Relaxed structures from a DFT study of Ca on Si's site in GeSi (F-43m)

They can include metastable forms and reference structures, such as a clean host or a free molecule. Learned potentials proposed many of the starting structures, and made any amorphous part.

A periodic cell (CaGe64Si63), relaxed in r2SCAN:
128
Lattice="-11.0936 0 11.0936 0 11.0936 11.0936 -11.0936 11.0936 0" pbc="T T T"
Ge -5.556 5.557 0.001
Ge -8.322 5.558 2.771
Ge -11.084 8.356 2.766
Ge -0.476 3.095 3.252
Si -9.655 9.753 4.104
Si -4.165 4.158 4.157
Si -6.934 6.944 4.158
Si -12.569 12.356 4.252
Ge -11.092 5.559 5.537
Ge -5.549 5.553 5.543
Ge -8.321 8.354 5.518
Ge -2.798 2.776 5.573
Ge -11.063 11.044 5.569
Ge -8.299 13.832 5.551
Si -6.934 4.158 6.927
Si -4.159 6.934 6.933
Si -9.708 6.972 6.893
Si -12.48 9.682 6.948
Si -6.926 9.712 6.923
Si -15.251 12.458 6.932
Si -9.711 12.476 6.942
Si -12.477 15.253 6.939
Ge -5.513 2.776 8.289
Ge -8.311 5.605 8.27
Ge -2.768 5.553 8.323
Ge -11.093 8.3 8.335
Ge -5.541 8.334 8.317
Ge -13.861 11.086 8.323
Ge -8.317 11.089 8.319
Ge -11.092 13.869 8.327
Ge -5.55 13.867 8.323
Si -9.696 4.183 9.628
Si -17.933 12.36 9.615
Si -12.48 6.894 9.709
Si -6.928 6.946 9.702
Si -15.239 9.685 9.703
Si -9.71 9.705 9.705
Si -4.149 9.715 9.702
Si -12.479 12.478 9.707
Si -6.936 12.477 9.708
Si -15.245 15.253 9.708
Si -9.708 15.261 9.71
Si -12.477 18.04 9.709
Ge -7.848 3.088 10.624
Ge -11.075 5.518 11.116
Ge -5.496 5.604 11.086
Ge -13.855 8.303 11.093
Ge -8.319 8.325 11.091
Ge -19.42 8.355 11.102
Ge -2.743 8.357 11.096
Ge -16.618 11.046 11.123
Ge -11.091 11.094 11.096
Ge -5.547 11.091 11.091
Ge -2.776 13.833 11.075
Ge -13.859 13.869 11.095
Ge -8.319 13.872 11.092
Ge -11.091 16.653 11.096
Ge -22.086 11.23 11.192
Si -12.421 20.848 12.43
Si -12.565 4.184 12.496
Si -9.707 6.937 12.481
Si -15.295 6.975 12.477
Si -12.482 9.705 12.477
Si -6.933 9.705 12.483
Si -18.082 9.753 12.53
Si -15.244 12.476 12.475
Si -9.707 12.486 12.479
Si -4.167 12.476 12.486
Ca -20.802 13.444 12.487
Si -17.945 15.277 12.472
Si -12.475 15.261 12.479
Si -6.937 15.26 12.482
Si -9.706 18.044 12.48
Si -15.213 18.067 12.481
Ge -2.792 11.047 13.837
Ge -19.511 11.227 13.766
Ge -8.341 5.519 13.85
Ge -13.92 5.608 13.873
Ge -11.096 8.325 13.869
Ge -16.669 8.355 13.864
Ge -13.868 11.089 13.871
Ge -8.323 11.095 13.864
Ge -16.634 13.832 13.888
Ge -11.094 13.871 13.868
Ge -5.553 13.868 13.865
Ge -13.859 16.652 13.865
Ge -16.654 19.395 13.866
Si -18.044 12.416 15.235
Si -15.245 15.252 15.243
Si -9.704 15.259 15.25
Si -12.466 18.044 15.239
Si -12.484 6.945 15.258
Si -15.263 9.711 15.261
Si -9.704 9.706 15.254
Si -12.478 12.478 15.251
Si -6.933 12.478 15.252
Si -20.813 15.278 15.341
Si -18.029 17.99 15.253
Si -15.267 20.778 15.253
Ge -13.868 8.333 16.645
Ge -16.631 11.113 16.649
Ge -11.096 11.092 16.641
Ge -5.549 11.087 16.635
Ge -13.864 13.867 16.637
Ge -8.321 13.868 16.633
Ge -16.637 16.619 16.644
Ge -19.414 19.398 16.629
Ge -13.868 19.403 16.64
Ge -11.098 5.608 16.693
Si -12.484 9.714 18.038
Si -15.253 12.489 18.026
Si -9.7 12.477 18.02
Si -18.037 15.251 18.035
Si -12.467 15.25 18.018
Si -15.252 18.015 18.027
Si -18.023 20.781 18.014
Si -20.798 18.07 18.069
Ge -11.089 8.358 19.445
Ge -8.349 11.048 19.395
Ge -13.876 11.116 19.404
Ge -11.112 13.833 19.409
Ge -13.871 16.615 19.41
Ge -19.415 16.652 19.421
Ge -16.64 19.402 19.412
Si -12.461 12.418 20.818
Si -15.261 15.25 20.813
Si -18.04 18.043 20.813
Si -20.849 20.848 20.858

A periodic cell (CaGe64Si63, charge +2), relaxed in r2SCAN:
128
Lattice="-11.0936 0 11.0936 0 11.0936 11.0936 -11.0936 11.0936 0" pbc="T T T"
Ge -8.325 5.559 2.769
Ge -2.832 5.62 2.794
Ge -11.099 8.325 2.774
Ge -0.493 3.124 3.263
Si -9.703 9.734 4.128
Si -4.178 4.172 4.158
Si -6.943 6.954 4.151
Si -12.581 12.378 4.259
Ge -5.55 5.572 5.542
Ge -8.316 8.349 5.53
Ge -2.816 2.801 5.587
Ge -0.024 5.619 5.601
Ge -11.077 11.064 5.581
Ge -8.32 13.849 5.557
Si -6.936 4.172 6.914
Si -9.725 6.973 6.895
Si -4.162 6.959 6.933
Si -12.489 9.688 6.947
Si -6.941 9.734 6.923
Si -15.255 12.457 6.93
Si -9.718 12.486 6.949
Si -12.481 15.265 6.949
Ge -5.504 2.802 8.274
Ge -8.297 5.618 8.264
Ge -2.771 5.574 8.321
Ge -11.093 8.313 8.334
Ge -5.541 8.355 8.311
Ge -13.864 11.091 8.322
Ge -8.323 11.102 8.327
Ge -11.095 13.877 8.332
Ge -5.556 13.87 8.325
Ge -8.321 16.646 8.325
Si -9.702 4.204 9.628
Si -17.927 12.38 9.605
Si -12.483 6.909 9.705
Si -6.929 6.969 9.698
Si -15.24 9.689 9.697
Si -9.716 9.717 9.707
Si -4.151 9.734 9.712
Si -12.484 12.484 9.704
Si -6.942 12.489 9.713
Si -15.237 15.265 9.705
Si -9.709 15.266 9.712
Si -12.472 18.049 9.715
Ge -7.849 3.103 10.617
Ge -11.072 5.542 11.115
Ge -5.495 5.616 11.066
Ge -19.412 8.325 11.088
Ge -13.855 8.313 11.093
Ge -8.318 8.342 11.089
Ge -2.757 8.349 11.088
Ge -16.606 11.065 11.109
Ge -11.094 11.106 11.094
Ge -5.556 11.101 11.094
Ge -13.856 13.876 11.092
Ge -8.325 13.877 11.096
Ge -2.789 13.852 11.089
Ge -5.556 16.647 11.091
Ge -11.092 16.652 11.096
Ge -22.111 11.126 11.166
Si -12.564 4.208 12.486
Si -15.294 6.976 12.463
Si -9.709 6.962 12.478
Si -18.059 9.735 12.484
Si -12.482 9.716 12.472
Si -6.936 9.715 12.487
Si -15.24 12.486 12.47
Si -9.708 12.49 12.481
Si -4.178 12.486 12.487
Ca -20.809 13.459 12.492
Si -17.952 15.297 12.47
Si -12.477 15.266 12.479
Si -6.941 15.266 12.48
Si -9.708 18.043 12.479
Si -15.219 18.066 12.493
Si -12.449 20.832 12.473
Ge -8.346 5.54 13.84
Ge -19.49 11.119 13.787
Ge -2.809 11.067 13.847
Ge -16.658 8.35 13.869
Ge -11.099 8.341 13.869
Ge -5.564 8.31 13.864
Ge -13.861 11.101 13.864
Ge -8.321 11.105 13.866
Ge -16.63 13.85 13.867
Ge -11.092 13.877 13.863
Ge -5.561 13.877 13.865
Ge -13.863 16.646 13.866
Si -15.265 9.734 15.248
Si -18.072 12.472 15.209
Si -12.475 12.489 15.246
Si -15.251 15.258 15.247
Si -9.708 15.266 15.246
Si -12.489 6.968 15.259
Si -9.701 9.715 15.252
Si -6.933 12.485 15.255
Si -20.809 15.301 15.334
Si -18.029 17.999 15.253
Si -12.483 18.033 15.251
Si -15.27 20.781 15.257
Ge -8.322 8.311 16.624
Ge -13.875 8.354 16.646
Ge -16.648 11.114 16.633
Ge -11.094 11.101 16.631
Ge -5.553 11.089 16.633
Ge -13.861 13.872 16.631
Ge -8.322 13.877 16.626
Ge -16.639 16.624 16.642
Ge -11.096 16.647 16.631
Ge -13.872 19.406 16.641
Si -12.476 9.734 18.037
Si -15.254 12.51 18.025
Si -9.7 12.487 18.01
Si -18.035 15.258 18.031
Si -12.478 15.259 18.019
Si -15.255 18.02 18.026
Si -18.022 20.782 18.011
Si -20.787 18.069 18.064
Ge -11.097 8.351 19.43
Ge -13.862 11.115 19.419
Ge -8.339 11.068 19.377
Ge -11.098 13.852 19.398
Ge -13.871 16.626 19.411
Ge -16.64 19.406 19.409
Si -12.438 12.475 20.843
Si -15.263 15.259 20.803
Si -18.03 18.033 20.798
Si -20.807 20.832 20.832

A periodic cell (CaGe64Si63, charge -1, atomic moments summing to 0.5 μB), relaxed in r2SCAN:
128
Lattice="-11.0936 0 11.0936 0 11.0936 11.0936 -11.0936 11.0936 0" pbc="T T T"
Ge -5.548 2.78 2.776
Ge -8.321 5.56 2.771
Ge -11.087 8.358 2.766
Ge -0.735 3.47 3.513
Si -9.645 9.726 4.126
Si -4.149 4.16 4.155
Si -6.93 6.945 4.159
Si -12.507 12.396 4.188
Ge -8.32 2.776 5.547
Ge -5.543 5.549 5.538
Ge -11.095 5.558 5.543
Ge -13.864 8.321 5.543
Ge -8.323 8.326 5.542
Ge -11.057 11.058 5.546
Ge -16.64 11.092 5.55
Ge -13.881 13.836 5.562
Si -6.932 4.165 6.931
Si -9.706 6.948 6.92
Si -4.158 6.936 6.93
Si -12.476 9.706 6.934
Si -6.929 9.708 6.926
Si -15.267 12.471 6.948
Si -9.708 12.485 6.933
Si -12.476 15.254 6.923
Ge -5.527 2.781 8.301
Ge -8.321 5.574 8.299
Ge -2.765 5.55 8.316
Ge -16.641 8.321 8.322
Ge -11.096 8.317 8.322
Ge -5.545 8.328 8.319
Ge -13.868 11.093 8.319
Ge -8.318 11.096 8.316
Ge -11.094 13.874 8.322
Si -17.968 12.451 9.649
Si -9.667 4.15 9.674
Si -12.479 6.921 9.705
Si -6.93 6.937 9.704
Si -15.247 9.705 9.707
Si -9.708 9.709 9.703
Si -4.152 9.708 9.704
Si -12.48 12.482 9.704
Si -6.934 12.484 9.706
Si -15.251 15.26 9.705
Si -9.707 15.263 9.707
Si -12.478 18.038 9.705
Ge -8.161 2.814 10.934
Ge -11.066 5.537 11.077
Ge -16.649 5.567 11.095
Ge -5.526 5.572 11.095
Ge -13.865 8.32 11.09
Ge -8.318 8.326 11.091
Ge -19.422 8.36 11.103
Ge -16.639 11.08 11.103
Ge -11.094 11.096 11.094
Ge -5.544 11.096 11.09
Ge -13.866 13.87 11.092
Ge -8.319 13.875 11.093
Ge -11.09 16.655 11.096
Ge -13.863 19.418 11.099
Ge -22.122 11.19 11.171
Si -12.56 4.226 12.449
Si -17.995 15.243 12.441
Si -12.448 20.819 12.419
Si -9.707 6.938 12.479
Si -15.311 7 12.473
Si -12.483 9.709 12.48
Si -6.93 9.709 12.482
Si -18.078 9.766 12.519
Si -15.256 12.484 12.477
Si -9.706 12.485 12.48
Si -4.16 12.484 12.482
Si -12.479 15.261 12.476
Si -6.933 15.262 12.483
Si -15.241 18.04 12.48
Si -9.707 18.047 12.481
Ca -21.165 13.264 12.838
Ge -8.304 5.539 13.838
Ge -13.932 5.622 13.843
Ge -2.773 11.059 13.832
Ge -19.492 11.193 13.801
Ge -11.096 8.325 13.87
Ge -16.679 8.373 13.862
Ge -13.872 11.097 13.868
Ge -8.321 11.097 13.868
Ge -16.651 13.853 13.876
Ge -11.094 13.875 13.868
Ge -13.863 16.65 13.868
Ge -16.641 19.411 13.87
Si -18.032 12.422 15.237
Si -15.253 15.252 15.243
Si -12.467 18.044 15.239
Si -12.48 6.932 15.256
Si -15.261 9.714 15.261
Si -9.707 9.709 15.257
Si -12.482 12.484 15.253
Si -6.93 12.481 15.256
Si -20.765 15.319 15.334
Si -9.703 15.261 15.253
Si -18.025 18.015 15.253
Si -15.254 20.799 15.251
Ge -13.862 8.328 16.637
Ge -8.317 8.32 16.639
Ge -11.097 11.098 16.643
Ge -19.382 13.844 16.639
Ge -13.87 13.872 16.642
Ge -16.637 16.634 16.642
Ge -16.63 11.112 16.653
Ge -22.161 16.713 16.707
Si -12.487 9.716 18.036
Si -15.257 12.489 18.031
Si -9.705 12.482 18.03
Si -18.035 15.262 18.034
Si -12.47 15.251 18.026
Si -15.252 18.029 18.027
Si -18.028 20.797 18.023
Si -20.793 18.094 18.086
Ge -13.879 11.113 19.405
Ge -16.642 13.88 19.416
Ge -11.104 13.853 19.424
Ge -13.868 16.633 19.41
Ge -19.414 16.662 19.423
Ge -19.422 22.175 19.413
Ge -11.089 8.374 19.455
Si -12.464 12.423 20.808
Si -15.259 15.261 20.81
Si -18.039 18.048 20.814
Si -20.837 20.858 20.852
Ge -13.866 13.845 22.159

A periodic cell (CaGe64Si63, charge +1, atomic moments summing to 0.6 μB), relaxed in r2SCAN:
128
Lattice="-11.0936 0 11.0936 0 11.0936 11.0936 -11.0936 11.0936 0" pbc="T T T"
Ge -5.558 2.789 2.772
Ge -8.323 5.571 2.77
Ge -11.093 8.346 2.772
Ge -0.486 3.118 3.259
Si -9.684 9.749 4.119
Si -4.171 4.173 4.157
Si -6.937 6.958 4.155
Si -12.577 12.375 4.257
Ge -8.321 2.788 5.534
Ge -11.092 5.562 5.539
Ge -5.549 5.571 5.542
Ge -8.318 8.36 5.524
Ge -2.807 2.797 5.581
Ge -11.071 11.064 5.576
Ge -8.312 13.851 5.554
Si -6.934 4.173 6.92
Si -9.717 6.982 6.895
Si -4.161 6.953 6.933
Si -12.486 9.694 6.947
Si -6.934 9.731 6.923
Si -15.253 12.466 6.932
Si -9.714 12.489 6.946
Si -12.478 15.267 6.945
Ge -5.508 2.799 8.282
Ge -8.302 5.621 8.266
Ge -2.767 5.574 8.322
Ge -11.095 8.316 8.334
Ge -5.539 8.354 8.313
Ge -13.862 11.098 8.324
Ge -8.32 11.103 8.323
Ge -11.093 13.881 8.33
Ge -5.553 13.877 8.325
Si -9.698 4.204 9.627
Si -17.93 12.379 9.61
Si -12.482 6.91 9.707
Si -6.927 6.967 9.7
Si -15.24 9.696 9.699
Si -9.711 9.717 9.706
Si -4.149 9.733 9.706
Si -12.479 12.488 9.707
Si -6.938 12.49 9.712
Si -15.239 15.268 9.707
Si -9.708 15.271 9.712
Si -12.473 18.053 9.713
Ge -7.848 3.104 10.62
Ge -11.075 5.539 11.114
Ge -16.647 5.562 11.095
Ge -5.493 5.62 11.075
Ge -19.413 8.345 11.092
Ge -13.855 8.317 11.092
Ge -8.318 8.34 11.091
Ge -2.749 8.363 11.092
Ge -16.611 11.065 11.115
Ge -11.092 11.104 11.096
Ge -5.549 11.103 11.094
Ge -13.856 13.88 11.094
Ge -8.322 13.881 11.095
Ge -2.783 13.852 11.084
Ge -11.09 16.662 11.097
Ge -22.098 11.178 11.179
Si -12.566 4.207 12.491
Si -15.294 6.985 12.471
Si -9.708 6.956 12.48
Si -18.069 9.75 12.502
Si -12.482 9.717 12.476
Si -6.932 9.717 12.484
Si -15.241 12.488 12.472
Si -9.707 12.494 12.48
Si -4.173 12.49 12.488
Ca -20.81 13.46 12.489
Si -17.948 15.297 12.47
Si -12.474 15.271 12.479
Si -6.94 15.272 12.481
Si -15.215 18.076 12.488
Si -9.707 18.054 12.479
Si -12.437 20.845 12.457
Ge -8.341 5.538 13.846
Ge -2.801 11.065 13.844
Ge -19.502 11.173 13.777
Ge -13.923 5.624 13.88
Ge -11.097 8.339 13.87
Ge -5.561 8.314 13.867
Ge -16.664 8.363 13.867
Ge -13.863 11.102 13.869
Ge -8.323 11.104 13.864
Ge -16.631 13.851 13.875
Ge -11.093 13.881 13.865
Ge -13.862 16.656 13.864
Si -18.06 12.458 15.221
Si -12.475 12.49 15.249
Si -15.247 15.262 15.245
Si -9.705 15.272 15.246
Si -12.474 18.042 15.245
Si -12.488 6.965 15.26
Si -15.264 9.73 15.254
Si -9.703 9.717 15.255
Si -6.935 12.488 15.251
Si -20.812 15.301 15.338
Si -18.028 18.003 15.254
Si -15.268 20.788 15.258
Ge -8.32 8.316 16.628
Ge -13.873 8.352 16.647
Ge -16.642 11.121 16.639
Ge -11.094 11.103 16.638
Ge -5.551 11.097 16.634
Ge -13.862 13.877 16.635
Ge -16.637 16.629 16.644
Ge -13.867 19.411 16.639
Ge -11.108 5.624 16.696
Si -12.481 9.731 18.038
Si -15.255 12.507 18.025
Si -9.698 12.49 18.014
Si -18.036 15.261 18.033
Si -12.473 15.263 18.019
Si -15.254 18.027 18.026
Si -18.02 20.79 18.013
Si -20.793 18.079 18.067
Ge -11.093 8.364 19.439
Ge -13.866 11.125 19.412
Ge -8.342 11.066 19.385
Ge -11.103 13.853 19.402
Ge -13.871 16.63 19.409
Ge -19.416 16.656 19.418
Ge -16.641 19.411 19.413
Si -12.448 12.46 20.831
Si -15.261 15.262 20.808
Si -18.034 18.04 20.806
Si -20.823 20.846 20.843

A periodic cell (CaGe27Si26, charge -2), relaxed in r2SCAN:
54
Lattice="-8.3202 0 8.3202 0 8.3202 8.3202 -8.3202 8.3202 0" pbc="T T T"
Ge -8.279 10.948 2.685
Ge -5.538 2.806 2.77
Ge -8.307 5.568 2.8
Ge -11.085 8.357 2.821
Si -6.879 6.98 4.139
Si -4.143 4.196 4.169
Si -9.685 9.764 4.175
Ge -5.57 5.566 5.54
Ge -8.321 8.305 5.537
Ge -8.284 2.807 5.57
Ge -11.078 5.544 5.567
Ge -13.796 8.37 5.553
Ge -11.055 11.122 5.555
Si -4.158 6.953 6.922
Si -6.94 9.719 6.917
Si -9.69 12.551 6.932
Si -6.834 4.15 6.991
Si -9.676 6.925 6.966
Si -12.428 9.79 6.955
Ge -0.813 7.515 7.48
Ge -11.093 2.799 8.316
Ge -8.299 5.502 8.348
Ge -13.846 5.568 8.303
Ge -11.094 8.314 8.326
Ge -5.553 8.326 8.317
Ge -8.323 11.116 8.308
Ge -13.769 11.098 8.409
Ge -11.09 13.904 8.371
Ca -15.801 9.358 8.841
Si -6.922 6.93 9.717
Si -12.514 6.986 9.745
Si -9.709 9.729 9.705
Si -4.155 9.718 9.707
Si -12.461 12.518 9.713
Si -6.934 12.516 9.695
Si -9.684 4.136 9.77
Si -9.705 15.292 9.76
Ge -14.057 8.408 10.912
Ge -11.11 5.565 11.045
Ge -8.314 8.329 11.088
Ge -11.112 11.094 11.104
Ge -13.862 13.844 11.109
Si -12.608 9.672 12.34
Si -15.298 12.407 12.373
Si -9.721 6.942 12.458
Si -6.917 9.724 12.481
Si -9.697 12.482 12.485
Si -12.462 15.261 12.488
Ge -11.196 8.358 13.746
Ge -8.269 5.515 13.78
Ge -13.887 11.082 13.808
Si -9.819 9.75 15.131
Si -12.504 12.466 15.228
Si -15.204 15.238 15.161

A periodic cell (CaGe27Si26), relaxed in r2SCAN:
54
Lattice="-8.3202 0 8.3202 0 8.3202 8.3202 -8.3202 8.3202 0" pbc="T T T"
Ge -5.502 2.76 2.785
Ge -8.279 5.519 2.802
Ge -10.994 8.337 2.756
Ge -0.047 3.124 3.11
Si -6.853 6.95 4.121
Si -4.133 4.163 4.174
Si -9.634 9.722 4.21
Ge -8.278 2.772 5.542
Ge -5.562 5.534 5.534
Ge -13.743 8.362 5.537
Ge -11.016 5.532 5.561
Ge -8.246 8.288 5.556
Ge -11.075 11.108 5.585
Ge -0.054 5.69 5.693
Si -4.146 6.905 6.909
Si -6.856 4.118 6.958
Si -9.655 6.938 6.957
Si -12.455 9.749 7.001
Si -6.898 9.708 6.953
Si -9.712 12.481 6.998
Ge -0.597 7.566 7.576
Ge -11.019 2.741 8.35
Ge -8.253 5.534 8.314
Ge -11.074 8.305 8.334
Ge -5.503 8.298 8.317
Ge -8.297 11.078 8.341
Ge -13.768 5.504 8.374
Ge -14.019 10.925 8.406
Ge -11.226 13.756 8.371
Ca -16.348 9.484 9.472
Si -9.668 4.207 9.731
Si -6.896 6.935 9.721
Si -9.703 9.706 9.721
Si -4.12 9.689 9.712
Si -12.613 12.363 9.711
Si -6.898 12.463 9.718
Si -9.754 15.09 9.692
Si -12.496 6.995 9.758
Ge -14.057 8.424 10.894
Ge -11.111 5.571 11.092
Ge -8.291 8.322 11.09
Ge -11.13 11.067 11.095
Ge -13.814 13.898 11.123
Si -12.611 9.666 12.358
Si -9.716 6.968 12.464
Si -6.891 9.691 12.487
Si -9.697 12.438 12.462
Si -12.373 15.264 12.487
Si -15.149 12.619 12.636
Ge -11.205 8.348 13.757
Ge -13.818 11.081 13.894
Si -9.756 9.686 15.115
Si -12.399 12.463 15.272
Si -15.031 15.285 15.296

A periodic cell (CaGe64Si63, charge +2), relaxed in r2SCAN:
128
Lattice="-11.0936 0 11.0936 0 11.0936 11.0936 -11.0936 11.0936 0" pbc="T T T"
Ge -8.306 8.325 0.021
Ge -2.848 5.621 2.779
Ge -11.073 8.323 2.791
Ge -0.262 3.064 3.111
Si -4.189 4.176 4.144
Si -6.958 6.968 4.134
Si -9.68 9.8 4.076
Si -12.521 12.449 4.21
Ge -5.572 5.581 5.521
Ge -13.868 8.331 5.543
Ge -8.349 8.378 5.49
Ge -2.812 2.816 5.559
Ge -0.035 5.599 5.567
Ge -11.079 11.086 5.551
Si -6.949 4.177 6.902
Si -4.178 6.95 6.915
Si -9.735 6.993 6.878
Si -12.49 9.72 6.931
Si -6.96 9.736 6.896
Si -15.263 12.478 6.923
Si -9.721 12.502 6.928
Si -12.486 15.265 6.937
Ge -8.316 5.627 8.24
Ge -2.866 11.09 8.226
Ge -5.535 2.816 8.28
Ge -2.79 5.571 8.304
Ge -16.646 8.331 8.321
Ge -11.106 8.333 8.315
Ge -5.572 8.349 8.283
Ge -0.035 8.315 8.278
Ge -13.874 11.111 8.317
Ge -8.334 11.108 8.305
Ge -11.102 13.88 8.319
Si -9.696 4.227 9.642
Si -12.49 6.94 9.698
Si -6.948 6.965 9.688
Si -15.26 9.72 9.7
Si -9.72 9.726 9.692
Si -4.192 9.724 9.688
Si -17.977 12.451 9.668
Si -12.486 12.495 9.701
Si -6.951 12.498 9.69
Si -15.25 15.265 9.701
Si -9.718 15.269 9.699
Si -12.487 18.033 9.7
Ge -0.374 10.691 10.734
Ge -7.955 3.102 10.806
Ge -11.091 5.564 11.098
Ge -5.527 5.6 11.057
Ge -13.873 8.333 11.083
Ge -8.334 8.344 11.079
Ge -2.816 8.313 11.058
Ge -16.639 11.088 11.113
Ge -11.102 11.104 11.085
Ge -5.57 11.111 11.077
Ge -13.867 13.88 11.085
Ge -8.333 13.878 11.083
Ge -2.792 13.866 11.094
Ge -11.104 16.649 11.084
Ca -10.25 1.862 11.882
Si -12.537 4.215 12.49
Si -15.306 6.989 12.453
Si -9.714 6.961 12.473
Si -12.495 9.726 12.468
Si -6.948 9.725 12.469
Si -18.112 9.799 12.508
Si -15.258 12.504 12.466
Si -9.72 12.496 12.468
Si -4.186 12.49 12.47
Si -17.964 15.32 12.535
Si -12.489 15.27 12.471
Si -6.952 15.269 12.467
Si -15.267 18.048 12.491
Si -9.723 18.035 12.466
Si -12.534 20.749 12.533
Ge -19.618 11.305 13.667
Ge -16.696 8.377 13.839
Ge -8.326 5.599 13.866
Ge -11.107 8.345 13.854
Ge -5.56 8.347 13.861
Ge -13.882 11.11 13.854
Ge -8.333 11.11 13.854
Ge -2.808 11.114 13.863
Ge -16.634 13.859 13.885
Ge -11.105 13.879 13.855
Ge -5.568 13.881 13.851
Ge -13.872 16.655 13.856
Ge -8.333 16.655 13.854
Si -12.497 6.963 15.239
Si -15.291 9.737 15.227
Si -9.718 9.725 15.24
Si -18.12 12.463 15.161
Si -12.498 12.5 15.237
Si -6.946 12.495 15.241
Si -15.258 15.276 15.249
Si -9.721 15.269 15.236
Si -12.488 18.038 15.249
Si -20.755 15.316 15.314
Si -18.022 18.058 15.261
Si -15.265 20.809 15.26
Ge -13.904 8.349 16.614
Ge -8.327 8.348 16.63
Ge -16.703 11.131 16.579
Ge -11.111 11.111 16.616
Ge -5.562 11.107 16.628
Ge -19.4 13.861 16.645
Ge -13.875 13.883 16.631
Ge -8.336 13.881 16.618
Ge -11.102 16.646 16.632
Ge -16.646 16.654 16.638
Si -12.498 9.723 17.995
Si -15.322 12.511 17.96
Si -9.717 12.49 18.001
Si -18.035 15.275 18.023
Si -12.493 15.269 18.026
Si -20.791 18.047 18.015
Si -15.262 18.046 18.02
Si -18.025 20.811 18.021
Ge -8.331 11.115 19.385
Ge -16.653 13.883 19.406
Ge -11.093 13.865 19.396
Ge -19.426 16.655 19.411
Ge -13.877 16.653 19.407
Si -12.571 12.467 20.713
Si -15.259 15.268 20.788
Si -18.034 18.039 20.795
Si -20.759 20.753 20.755
Ge -16.65 16.646 22.179

A periodic cell (CaGe64Si63, charge +2), relaxed in r2SCAN:
128
Lattice="-11.0936 0 11.0936 0 11.0936 11.0936 -11.0936 11.0936 0" pbc="T T T"
Ge -2.857 5.641 2.786
Ge -11.082 8.33 2.789
Ge -0.372 3.119 3.199
Si -4.195 4.187 4.146
Si -6.962 6.978 4.133
Si -9.685 9.803 4.076
Si -12.552 12.426 4.23
Ge -5.574 5.592 5.52
Ge -13.871 8.329 5.541
Ge -8.347 8.386 5.493
Ge -2.826 2.822 5.57
Ge -0.04 5.604 5.574
Ge -11.078 11.084 5.558
Ge -8.303 13.853 5.558
Si -6.949 4.188 6.9
Si -9.738 7.001 6.873
Si -4.176 6.957 6.92
Si -12.492 9.715 6.932
Si -6.956 9.743 6.901
Si -15.264 12.471 6.925
Si -9.722 12.502 6.934
Si -12.488 15.268 6.943
Ge -8.311 5.643 8.236
Ge -5.525 2.824 8.269
Ge -2.787 5.577 8.308
Ge -16.648 8.329 8.318
Ge -11.104 8.332 8.32
Ge -0.034 8.323 8.288
Ge -5.565 8.358 8.289
Ge -13.872 11.106 8.319
Ge -8.332 11.11 8.311
Ge -11.102 13.881 8.325
Si -9.697 4.231 9.625
Si -17.96 12.429 9.637
Si -12.49 6.935 9.699
Si -6.944 6.974 9.69
Si -15.259 9.715 9.699
Si -9.72 9.729 9.695
Si -4.179 9.734 9.691
Si -12.487 12.494 9.702
Si -6.951 12.502 9.696
Si -15.244 15.267 9.701
Si -9.717 15.272 9.703
Si -12.484 18.038 9.706
Ge -7.89 3.13 10.716
Ge -0.206 10.838 10.891
Ge -11.084 5.562 11.105
Ge -5.523 5.602 11.054
Ge -19.4 8.332 11.106
Ge -13.87 8.332 11.085
Ge -8.332 8.349 11.081
Ge -2.807 8.323 11.061
Ge -16.633 11.085 11.113
Ge -11.101 11.106 11.087
Ge -5.57 11.11 11.079
Ge -13.865 13.882 11.087
Ge -8.335 13.881 11.087
Ge -2.795 13.862 11.091
Ge -11.1 16.654 11.089
Ca -10.134 2.084 12.042
Si -12.56 4.227 12.49
Si -15.314 7.001 12.452
Si -9.714 6.969 12.475
Si -12.494 9.729 12.469
Si -6.947 9.727 12.473
Si -18.115 9.804 12.505
Si -15.254 12.502 12.466
Si -9.718 12.496 12.47
Si -4.191 12.493 12.475
Si -17.968 15.305 12.526
Si -12.486 15.272 12.472
Si -6.952 15.274 12.468
Si -9.72 18.049 12.468
Si -15.257 18.051 12.492
Si -12.52 20.762 12.514
Ge -19.607 11.299 13.68
Ge -16.696 8.389 13.844
Ge -8.335 5.586 13.856
Ge -11.107 8.349 13.857
Ge -5.567 8.336 13.858
Ge -13.878 11.111 13.857
Ge -8.331 11.112 13.856
Ge -2.816 11.098 13.851
Ge -16.631 13.853 13.886
Ge -11.101 13.881 13.853
Ge -5.572 13.885 13.855
Ge -13.868 16.652 13.86
Ge -8.334 16.662 13.853
Si -12.498 6.974 15.245
Si -15.288 9.744 15.234
Si -9.714 9.727 15.241
Si -18.107 12.457 15.175
Si -12.492 12.503 15.237
Si -6.945 12.495 15.244
Si -15.256 15.274 15.249
Si -9.719 15.275 15.235
Si -20.761 15.305 15.316
Si -18.026 18.042 15.257
Si -12.487 18.041 15.25
Si -15.271 20.802 15.254
Ge -8.33 8.337 16.623
Ge -13.901 8.358 16.624
Ge -16.684 11.136 16.599
Ge -11.109 11.11 16.617
Ge -5.562 11.102 16.627
Ge -13.871 13.881 16.631
Ge -8.333 13.886 16.616
Ge -16.644 16.647 16.639
Ge -11.102 16.648 16.629
Si -12.496 9.734 18.008
Si -15.3 12.514 17.982
Si -9.714 12.495 17.997
Si -18.034 15.274 18.026
Si -12.489 15.27 18.023
Si -15.262 18.044 18.02
Si -20.79 18.052 18.027
Si -18.028 20.803 18.013
Ge -13.929 11.109 19.352
Ge -8.339 11.1 19.373
Ge -16.651 13.881 19.411
Ge -11.097 13.862 19.393
Ge -13.877 16.649 19.406
Ge -19.423 16.653 19.415
Si -12.523 12.466 20.759
Si -15.26 15.27 20.793
Si -18.032 18.041 20.795
Si -20.772 20.763 20.762
Ge -16.652 16.649 22.18
